Orthorhombic RuPd4IrSi3 from first principles

RuPd4IrSi3 was modelled from RuPd4NiSi3 (Amm2; itself made from Pd2Si by substitution) by replacing Ni by Ir.

PBEsol: plane-wave DFT, gave the structure
HSE06: hybrid DFT, relaxed for itself
MACE-MPA-0: machine-learned potential, relaxed for itself
HISS: hybrid DFT, relaxed for itself

Computing times, on virtual CPUs of a shared AMD EPYC server
Method | k-points | One run
PBEsol | 8×6×6 | 61 s on 1 CPU
r2SCAN | 8×6×6 | 60 s on 1 CPU
HSE06 | 8×6×6 | 1.8 min on 6 CPUs
HISS | 8×6×6 | 2 min on 6 CPUs
MACE-MPA-0 | n/a | under 1 s on 1 CPU
PBEsol+DMFT (w2dynamics) | 10×6×6 | not given
One run is the wall time to compute the 9-atom cell from scratch, at fixed geometry with those k-points, plus any analysis of its bands, orbitals and charges, which differs between methods. DMFT's k-points and times are for primitive cells, which can have fewer atoms, and one run covers its bands and all the iterations of its loop.

HSE06 tends to make a metal's bands too wide and its moments too large, so a GGA is often nearer to measurement. HISS tends to make a metal's bands too wide and its moments too large, so a GGA is often nearer to measurement. HISS is a doubly range-separated hybrid on PBE, with exact exchange only at middle range. The density of states is a broadened average over interpolated bands, and can be 20% or more from the value at the Fermi level itself.

The crystal is orthorhombic (Amm2). Its primitive cell in extended XYZ format, in Å:
9
Lattice="3.6498 0 0 0 5.2028 3.2929 0 -5.2028 3.2929" pbc="T T T"
Si 0 1.586 3.225
Si 0 -1.586 3.225
Si 1.825 0 6.544
Ir 0 0 4.918
Ru 1.825 0 2.515
Pd 0 3.79 4.101
Pd 0 -3.79 4.101
Pd 1.825 -2.959 2.15
Pd 1.825 2.959 2.15

At 0 K, PBEsol finds no imaginary vibration at the zone centre, though MACE-MPA-0 finds a vibration that is very soft or unstable.

Property | Method and value
Formation energy (eV/atom) | PBEsol gives −0.579, HSE06 gives −0.684, MACE-MPA-0 gives −0.559
Volume per atom (Å³) | PBEsol gives 13.90, HSE06 gives 13.97, MACE-MPA-0 gives 14.20, HISS gives 13.83
Bulk modulus (GPa) | PBEsol gives 214, MACE-MPA-0 gives 199
Density of states at E_F (states/eV per atom) | PBEsol gives 0.59, HSE06 gives 0.37, HISS gives 0.34
Shear modulus (GPa) | PBEsol gives 61, MACE-MPA-0 gives 63
Debye temperature from elasticity (K) | PBEsol gives 335, MACE-MPA-0 gives 341
Highest phonon at Γ (cm⁻¹) | PBEsol gives 414, MACE-MPA-0 gives 376

It has no band gap in PBEsol. It has none in HSE06 or HISS either. Dynamical mean-field theory (PBEsol+DMFT in w2dynamics; U = 4.7 eV and J = 0.62 eV on Ru d) describes the paramagnet at 600 K. Such results depend on U and J. The paramagnet is a Fermi liquid. It has a mass enhancement of 1.1 and no large unscreened d moment.